Ba2Zn2Se3S (C2/m)

This crystal was modelled from BaZnSe2 (P42/m) by replacing 25% of the Se by S in an ordered pattern, then rearranging the S and Se atoms into a pattern of space group C2/m.

The geometry is from HSE06 (VASP, 520 eV cutoff) under symmetry constraints. Values from r2SCAN (VASP) follow a separate relaxation.

Computing times, on virtual CPUs of a shared Intel Xeon server
Method | k-points | One run
HSE06 (VASP) | 2×2×2 | not given
r2SCAN (VASP) | 4×4×4 | not given
GLLB-SC (GPAW) | 4×4×4 | 10 min on 4 CPUs
r2SCAN0 (VASP) | 2×2×2 | not given
One run is the wall time to compute the 16-atom cell from scratch, at fixed geometry with those k-points, plus any analysis of its bands, orbitals and charges, which differs between methods. Semilocal runs correct the energies, forces and stresses of HSE06 (VASP) for a coarse k-mesh, and a single run's time leaves them out.

The formation energy's elemental references include the S8 molecule. The HSE06 k-mesh is coarse, which can put its gap about 0.05 eV off.

The crystal is monoclinic (C2/m). Its primitive cell in fractional coordinates:
a, b, c = 8.996, 8.996, 8.953 Å; α, β, γ = 67.66°, 71.02°, 107.34°
Zn 0.8723 0.8744 0.0024
Zn 0.3733 0.3737 0.0021
Zn 0.6232 0.6253 0.0024
Zn 0.1242 0.1247 0.0021
Se 0.9419 0.2032 0.8564
Se 0.4405 0.7017 0.8564
Se 0.0545 0.7959 0.1481
Se 0.556 0.2974 0.1481
Se 0.9416 0.8137 0.7447
Se 0.0548 0.1854 0.2598
S 0.4309 0.3055 0.7636
S 0.5655 0.6935 0.2409
Ba 0.2587 0.26 0.5022
Ba 0.7378 0.7391 0.5022
Ba 0.4982 0.9995 0.0022
Ba 0.9982 0.4995 0.0022

Band gap (eV): HSE06 gives 2.80, r2SCAN gives 2.28
Formation energy (eV/atom): HSE06 gives −1.492, r2SCAN gives −1.527
Volume per atom (Å³): HSE06 gives 34.70, r2SCAN gives 34.56

In HSE06 the gap is indirect; the valence edge is mainly Se p. GLLB-SC in the program GPAW disagrees on the band gap, giving 4.00 eV. r2SCAN0 typically makes a semiconductor's gap 0.7 eV too wide. The hybrid r2SCAN0 in the program VASP disagrees on the band gap, giving 3.66 eV.

At 0 K, the machine-learned potential PET-OMat-S+D3(BJ) finds no imaginary vibration at the zone centre.